Crystal record: LiLuC2O6 (R-3)

The starting structure is a calculated one, made by putting other elements into a structure from the Materials Project or the Crystallography Open Database and relaxing it with the learned potential PET-OMat.

Structure relaxed by r2SCAN in our DFT code. Also run on that structure: the hybrid HSE06 (our DFT code). Relaxed separately: PBEsol (our DFT code).

Computing times, on virtual CPUs of a shared AMD EPYC server
Method | k-points | One run
r2SCAN (our DFT code) | 6×6×6 | 27 s on 1 CPU
PBEsol (our DFT code) | 6×6×6 | 22 s on 1 CPU
r2SCAN+D4 (our DFT code) | 6×6×6 | 15 s on 1 CPU
rMS-RPBEl (VASP) | 6×6×6 | not given
HSE06 (our DFT code) | 4×4×4 | 35 s on 1 CPU
CAM-B3LYP (our DFT code) | 4×4×4 | 44 s on 1 CPU
HSE06+BSE (VASP) | 5×5×5 | not given
One run is the wall time to compute the 10-atom cell from scratch, at fixed geometry with those k-points, plus any analysis of its bands, orbitals and charges, which differs between methods. The time of a method with +BSE in its name includes its semilocal bands and screening, but not the run whose gap it borrows.

The formation energy's elemental references include diamond-cubic C.

data_LiLuC2O6
_symmetry_space_group_name_H-M 'R-3'
_symmetry_Int_Tables_number 148
_cell_length_a 4.798
_cell_length_b 4.798
_cell_length_c 15.617
_cell_angle_alpha 90
_cell_angle_beta 90
_cell_angle_gamma 120
loop_
_atom_site_label
_atom_site_fract_x
_atom_site_fract_y
_atom_site_fract_z
Li1 0 0 0
C1 0 0 0.2514
O1 0.2718 0.0081 0.2507
Lu1 0 0 0.5

Li has 6 O at 2.18 Å; Lu has 6 O at 2.23 Å; C has 3 O at 1.29 Å.

Band gap (eV): r2SCAN gives 5.21, HSE06 gives 6.57, PBEsol gives 4.46
Formation energy (eV/atom): r2SCAN gives −2.298, PBEsol gives −2.188
Volume per atom (Å³): r2SCAN gives 10.38, PBEsol gives 10.38
Mean static permittivity: r2SCAN gives 10.7, PBEsol gives 11.7
Bulk modulus (GPa): PBEsol gives 61
Harmonic-mean electron mass (m_e): r2SCAN gives 1.045, PBEsol gives 1.008

In r2SCAN the gap is indirect; the valence edge is mainly O p; the conduction edge is mainly C p and Lu d. CAM-B3LYP typically makes a semiconductor's gap 2.5 eV too wide. The hybrid CAM-B3LYP in our DFT code disagrees on the band gap, giving 9.90 eV. rMS-RPBEl in the program VASP disagrees on the volume per atom, giving 11.17 Å³.

At 0 K, r2SCAN finds no imaginary vibration at the zone centre.